Relaxed structures: ZnO

Superlattices of ZnO and MgO were built with (0001) interfaces. Each has n planes of Zn and then n of Mg, and n was varied. Each stands free: its atoms and lattice relaxed, so the two kinds of layer share one in-plane lattice. The two pure crystals are given unstrained, in the same structure.

ZnO (P63mc), relaxed in PBEsol+D3(BJ) (GPAW):
{"group": "P6_3mc", "cell": {"a": 3.213, "c": 5.185}, "sites": [["O", "2b", "1/3", "2/3", 0.379], ["Zn", "2b", "1/3", "2/3", 0]]}

MgZnO2 (P3m1), 1 + 1 superlattice, relaxed in r2SCAN (VASP):
{"group": "P3m1", "cell": {"a": 3.261, "c": 5.137}, "sites": [["Mg", "1b", "1/3", "2/3", 0.9935], ["O", "1b", "1/3", "2/3", 0.3791], ["O", "1c", "2/3", "1/3", 0.8859], ["Zn", "1c", "2/3", "1/3", 0.4995]]}

MgZnO2 (P3m1), 1 + 1 superlattice, relaxed in PBEsol+D3(BJ) (GPAW):
{"group": "P3m1", "cell": {"a": 3.251, "c": 5.079}, "sites": [["Mg", "1b", "1/3", "2/3", 0.9919], ["O", "1b", "1/3", "2/3", 0.3817], ["O", "1c", "2/3", "1/3", 0.8858], ["Zn", "1c", "2/3", "1/3", 0.4986]]}

MgZnO2 (P3m1), 2 + 2 superlattice, relaxed in r2SCAN (VASP):
{"group": "P3m1", "cell": {"a": 3.259, "c": 10.286}, "sites": [["Mg", "1b", "1/3", "2/3", 0.4974], ["Mg", "1c", "2/3", "1/3", 0.7463], ["O", "1b", "1/3", "2/3", 0.1924], ["O", "1b", "1/3", "2/3", 0.6895], ["O", "1c", "2/3", "1/3", 0.4441], ["O", "1c", "2/3", "1/3", 0.9389], ["Zn", "1b", "1/3", "2/3", 0.9987], ["Zn", "1c", "2/3", "1/3", 0.2507]]}

MgZnO2 (P3m1), 2 + 2 superlattice, relaxed in PBEsol+D3(BJ) (SIESTA):
{"group": "P3m1", "cell": {"a": 3.268, "c": 10.114}, "sites": [["Mg", "1b", "1/3", "2/3", 0.4941], ["Mg", "1c", "2/3", "1/3", 0.7463], ["O", "1b", "1/3", "2/3", 0.1937], ["O", "1b", "1/3", "2/3", 0.6907], ["O", "1c", "2/3", "1/3", 0.4436], ["O", "1c", "2/3", "1/3", 0.9429], ["Zn", "1b", "1/3", "2/3", 0.9984], ["Zn", "1c", "2/3", "1/3", 0.2484]]}

MgZnO2 (P3m1), 3 + 3 superlattice, relaxed in r2SCAN (VASP):
{"group": "P3m1", "cell": {"a": 3.259, "c": 15.426}, "sites": [["Mg", "1b", "1/3", "2/3", 0.3322], ["Mg", "1b", "1/3", "2/3", 0.6636], ["Mg", "1c", "2/3", "1/3", 0.4978], ["O", "1b", "1/3", "2/3", 0.1289], ["O", "1b", "1/3", "2/3", 0.4603], ["O", "1b", "1/3", "2/3", 0.792], ["O", "1c", "2/3", "1/3", 0.2968], ["O", "1c", "2/3", "1/3", 0.6258], ["O", "1c", "2/3", "1/3", 0.961], ["Zn", "1b", "1/3", "2/3", 0.9996], ["Zn", "1c", "2/3", "1/3", 0.1679], ["Zn", "1c", "2/3", "1/3", 0.8319]]}

MgZnO2 (P3m1), 3 + 3 superlattice, relaxed in PBEsol+D3(BJ) (SIESTA):
{"group": "P3m1", "cell": {"a": 3.263, "c": 15.216}, "sites": [["Mg", "1b", "1/3", "2/3", 0.3293], ["Mg", "1b", "1/3", "2/3", 0.6649], ["Mg", "1c", "2/3", "1/3", 0.4969], ["O", "1b", "1/3", "2/3", 0.1288], ["O", "1b", "1/3", "2/3", 0.4599], ["O", "1b", "1/3", "2/3", 0.7955], ["O", "1c", "2/3", "1/3", 0.2953], ["O", "1c", "2/3", "1/3", 0.6274], ["O", "1c", "2/3", "1/3", 0.9626], ["Zn", "1b", "1/3", "2/3", 0.9989], ["Zn", "1c", "2/3", "1/3", 0.1657], ["Zn", "1c", "2/3", "1/3", 0.8329]]}

MgZnO2 (P3m1), 4 + 4 superlattice, relaxed in r2SCAN (VASP):
{"group": "P3m1", "cell": {"a": 3.259, "c": 20.567}, "sites": [["Mg", "1b", "1/3", "2/3", 0.2496], ["Mg", "1b", "1/3", "2/3", 0.4979], ["Mg", "1c", "2/3", "1/3", 0.3738], ["Mg", "1c", "2/3", "1/3", 0.6223], ["O", "1b", "1/3", "2/3", 0.0973], ["O", "1b", "1/3", "2/3", 0.3457], ["O", "1b", "1/3", "2/3", 0.594], ["O", "1b", "1/3", "2/3", 0.8453], ["O", "1c", "2/3", "1/3", 0.2231], ["O", "1c", "2/3", "1/3", 0.4698], ["O", "1c", "2/3", "1/3", 0.7186], ["O", "1c", "2/3", "1/3", 0.9712], ["Zn", "1b", "1/3", "2/3", 0.0002], ["Zn", "1b", "1/3", "2/3", 0.7485], ["Zn", "1c", "2/3", "1/3", 0.1264], ["Zn", "1c", "2/3", "1/3", 0.8743]]}

MgZnO2 (P3m1), 4 + 4 superlattice, relaxed in PBEsol (VASP):
{"group": "P3m1", "cell": {"a": 3.263, "c": 20.591}, "sites": [["Mg", "1b", "1/3", "2/3", 0.249], ["Mg", "1b", "1/3", "2/3", 0.498], ["Mg", "1c", "2/3", "1/3", 0.3735], ["Mg", "1c", "2/3", "1/3", 0.6227], ["O", "1b", "1/3", "2/3", 0.097], ["O", "1b", "1/3", "2/3", 0.3453], ["O", "1b", "1/3", "2/3", 0.5942], ["O", "1b", "1/3", "2/3", 0.8457], ["O", "1c", "2/3", "1/3", 0.2224], ["O", "1c", "2/3", "1/3", 0.4698], ["O", "1c", "2/3", "1/3", 0.7193], ["O", "1c", "2/3", "1/3", 0.9713], ["Zn", "1b", "1/3", "2/3", 0.0002], ["Zn", "1b", "1/3", "2/3", 0.749], ["Zn", "1c", "2/3", "1/3", 0.126], ["Zn", "1c", "2/3", "1/3", 0.8746]]}

MgZnO2 (P3m1), 4 + 4 superlattice, relaxed in PBEsol+D3(BJ) (SIESTA):
{"group": "P3m1", "cell": {"a": 3.26, "c": 20.331}, "sites": [["Mg", "1b", "1/3", "2/3", 0.247], ["Mg", "1b", "1/3", "2/3", 0.4982], ["Mg", "1c", "2/3", "1/3", 0.3726], ["Mg", "1c", "2/3", "1/3", 0.624], ["O", "1b", "1/3", "2/3", 0.0963], ["O", "1b", "1/3", "2/3", 0.3447], ["O", "1b", "1/3", "2/3", 0.5958], ["O", "1b", "1/3", "2/3", 0.847], ["O", "1c", "2/3", "1/3", 0.2211], ["O", "1c", "2/3", "1/3", 0.4702], ["O", "1c", "2/3", "1/3", 0.7217], ["O", "1c", "2/3", "1/3", 0.9716], ["Zn", "1b", "1/3", "2/3", 0.75], ["Zn", "1b", "1/3", "2/3", 0.9992], ["Zn", "1c", "2/3", "1/3", 0.1242], ["Zn", "1c", "2/3", "1/3", 0.8745]]}
